Relaxed structures: LaIr3Pt2

In LaIr3Pt2, every La atom was replaced by Pr, Nd or Gd. Each began in the structure of LaIr3Pt2, and the atoms and the lattice relaxed within its symmetry.

LaIr3Pt2 (P6/mmm), relaxed in PBEsol (our DFT code):
{"group": "P6/mmm", "cell": {"a": 5.329, "c": 4.325}, "sites": [["Ir", "3g", 0, 0.5, 0.5], ["La", "1a", 0, 0, 0], ["Pt", "2c", "1/3", "2/3", 0]]}

LaIr3Pt2 (P6/mmm), relaxed in PBEsol+U (VASP):
{"group": "P6/mmm", "cell": {"a": 5.331, "c": 4.324}, "sites": [["Ir", "3g", 0, 0.5, 0.5], ["La", "1a", 0, 0, 0], ["Pt", "2c", "1/3", "2/3", 0]]}

LaIr3Pt2 (P6/mmm), relaxed in TM (VASP):
{"group": "P6/mmm", "cell": {"a": 5.336, "c": 4.33}, "sites": [["Ir", "3g", 0, 0.5, 0.5], ["La", "1a", 0, 0, 0], ["Pt", "2c", "1/3", "2/3", 0]]}

GdIr3Pt2 (P6/mmm), spin-polarized, relaxed in PBEsol+U (VASP):
{"group": "P6/mmm", "cell": {"a": 5.255, "c": 4.341}, "sites": [["Gd", "1a", 0, 0, 0], ["Ir", "3g", 0, 0.5, 0.5], ["Pt", "2c", "1/3", "2/3", 0]]}

GdIr3Pt2 (P6/mmm), spin-polarized, relaxed in TM (VASP):
{"group": "P6/mmm", "cell": {"a": 5.252, "c": 4.344}, "sites": [["Gd", "1a", 0, 0, 0], ["Ir", "3g", 0, 0.5, 0.5], ["Pt", "2c", "1/3", "2/3", 0]]}

GdIr3Pt2 (P6/mmm), spin-polarized, relaxed in r2SCAN (VASP):
{"group": "P6/mmm", "cell": {"a": 5.283, "c": 4.37}, "sites": [["Gd", "1a", 0, 0, 0], ["Ir", "3g", 0, 0.5, 0.5], ["Pt", "2c", "1/3", "2/3", 0]]}

GdIr3Pt2 (P6/mmm), spin-polarized, relaxed in HSE06 (our DFT code):
{"group": "P6/mmm", "cell": {"a": 5.255, "c": 4.362}, "sites": [["Gd", "1a", 0, 0, 0], ["Ir", "3g", 0, 0.5, 0.5], ["Pt", "2c", "1/3", "2/3", 0]]}
